Relaxed structures: In3GaO6

Shear strain was applied to In3GaO6 between [0001] and [11-20]. The strain is the decrease of the right angle between them, in hundredths of a radian. Only the atoms relaxed in the strained cells.

In3GaO6 (R3), +1.2% shear strain between [0001] and [11-20], relaxed in PBE (VASP):
10
Lattice="-4.7997 2.6985 1.5746 -4.8161 -0.0289 -3.1493 -4.8325 -2.7563 1.5746" pbc="T T T"
O -8.406 0.909 -1.756
O -6.085 -1.2 -1.538
O -6.062 1.885 -0.239
O -8.424 -2.054 0.048
Ga -12.319 -0.077 -0.001
In -9.229 -0.055 -0.001
In -5.172 -0.034 0.001
In -2.059 -0.01 0.001
O -8.402 0.994 1.704
O -6.082 -0.792 1.78

In3GaO6 (R3), +2.4% shear strain between [0001] and [11-20], relaxed in PBE (VASP):
10
Lattice="-4.7834 2.6696 1.5746 -4.8161 -0.0578 -3.1493 -4.8488 -2.7851 1.5746" pbc="T T T"
O -8.402 0.861 -1.755
O -6.093 -1.234 -1.534
O -6.048 1.851 -0.24
O -8.437 -2.106 0.047
Ga -12.32 -0.155 -0.002
In -9.229 -0.109 -0.001
In -5.172 -0.069 0.003
In -2.059 -0.02 0.001
O -8.393 0.945 1.701
O -6.088 -0.831 1.781

In3GaO6 (R3), +3.6% shear strain between [0001] and [11-20], relaxed in PBE (VASP):
10
Lattice="-4.767 2.6407 1.5746 -4.8161 -0.0867 -3.1493 -4.8652 -2.814 1.5746" pbc="T T T"
O -8.397 0.813 -1.754
O -6.101 -1.268 -1.531
O -6.034 1.818 -0.24
O -8.451 -2.159 0.046
Ga -12.321 -0.233 -0.002
In -9.229 -0.163 -0.002
In -5.173 -0.103 0.004
In -2.059 -0.03 0.002
O -8.384 0.896 1.697
O -6.094 -0.869 1.781
